Relaxed structures: VSe2

In VSe2, a fraction x of the V atoms was replaced by Cr. Every composition used one cell of 12 atoms with 4 of these sites, and the atoms and the lattice relaxed.

V3CrSe8 (P-3m1), spin-polarized, relaxed in rVV10 (doubtful):
{"group": "P-3m1", "cell": {"a": 6.852, "c": 6.15}, "sites": [["Cr", "1a", 0, 0, 0], ["Se", "2d", "1/3", "2/3", 0.2547], ["Se", "6i", 0.1663, 0.3326, 0.7472], ["V", "3e", 0, 0.5, 0]]}

VCrSe4 (P2/m), spin-polarized, relaxed in r2SCAN+rVV10:
{"group": "P2/m", "cell": {"a": 5.905, "b": 3.458, "c": 6.031, "beta": 90.01}, "sites": [["Cr", "1a", 0, 0, 0], ["Se", "2m", 0.2526, 0, 0.3327], ["Se", "2n", 0.2499, 0.5, 0.8315], ["V", "1f", 0, 0.5, 0.5]]}

VCrSe4 (P2/m), spin-polarized, relaxed in rVV10 (doubtful):
{"group": "P2/m", "cell": {"a": 5.916, "b": 3.477, "c": 6.066, "beta": 90.37}, "sites": [["Cr", "1a", 0, 0, 0], ["Se", "2m", 0.3334, 0, 0.7449], ["Se", "2n", 0.1646, 0.5, 0.2522], ["V", "1e", 0.5, 0.5, 0]]}

CrSe2 (P-3m1), spin-polarized, relaxed in r2SCAN+rVV10:
{"group": "P-3m1", "cell": {"a": 3.521, "c": 5.655}, "sites": [["Cr", "1a", 0, 0, 0], ["Se", "2d", "1/3", "2/3", 0.7469]]}
